ZrTiSn2Se8 (P2)

ZrTiSn2Se8 was modelled from ZrSn3Se8 (P2/m; itself made from SnSe2 by substitution) by replacing 33.3% of the Sn by Ti in an ordered pattern.

Method
Structure relaxed by r2SCAN+D3(BJ) in the program VASP. Also run on that structure: the hybrid HSE06+D3(BJ) (VASP) and the hybrid HSE03 (VASP). Relaxed separately: rev-vdW-DF2 (VASP).

Computing times, on virtual CPUs of a shared AMD EPYC server
Method | k-points | One run
r2SCAN+D3(BJ) (VASP) | 6×5×5 | 3.6 min on 8 CPUs
rev-vdW-DF2 (VASP) | 6×5×5 | 3 min on 8 CPUs
MS1 (VASP) | 6×5×5 | 6.9 min on 6 CPUs
r2SCAN+rVV10 (VASP) | 6×5×5 | 6.3 min on 4 CPUs
HSE06+D3(BJ) (VASP) | 3×3×3 | 17 min on 16 CPUs
HSE03 (VASP) | 3×3×3 | 15 min on 16 CPUs
One run is the wall time to compute the 12-atom cell from scratch, at fixed geometry with those k-points, plus any analysis of its bands, orbitals and charges, which differs between methods.

HSE03 is the screened hybrid HSE with about the range that was first printed for it, which is shorter than HSE06's. The density of states is a broadened average over interpolated bands, and can be 20% or more from the value at the Fermi level itself.

Structure
data_ZrTiSn2Se8
_symmetry_space_group_name_H-M 'P2'
_symmetry_Int_Tables_number 3
_cell_length_a 6.19
_cell_length_b 7.584
_cell_length_c 6.493
_cell_angle_alpha 90
_cell_angle_beta 90.83
_cell_angle_gamma 90
loop_
_atom_site_label
_atom_site_fract_x
_atom_site_fract_y
_atom_site_fract_z
Se1 0.7465 0.9877 0.1613
Se2 0.2529 0.7518 0.3154
Se3 0.7563 0.513 0.1617
Se4 0.2537 0.2454 0.3371
Zr1 0 0.9814 0.5
Ti1 0 0.7695 0
Sn1 0 0.2561 0
Sn2 0 0.4972 0.5

Properties
Band gap (eV): r2SCAN+D3(BJ) gives 0.20, HSE06+D3(BJ) gives 0.62, rev-vdW-DF2 gives 0.00, HSE03 gives 0.45
Formation energy (eV/atom): r2SCAN+D3(BJ) gives −0.882, rev-vdW-DF2 gives −0.742
Volume per atom (Å³): r2SCAN+D3(BJ) gives 25.40, rev-vdW-DF2 gives 25.13
Density of states within 0.4 eV of E_F (states/eV per atom): rev-vdW-DF2 gives 0.29

The r2SCAN+D3(BJ) gap is so narrow that the bands may be crossed or inverted.

Stability
Its r2SCAN+D3(BJ) energy of mixing from ZrSn3Se8 and ZrTi3Se8 in the P2/m structure is +21 meV/atom.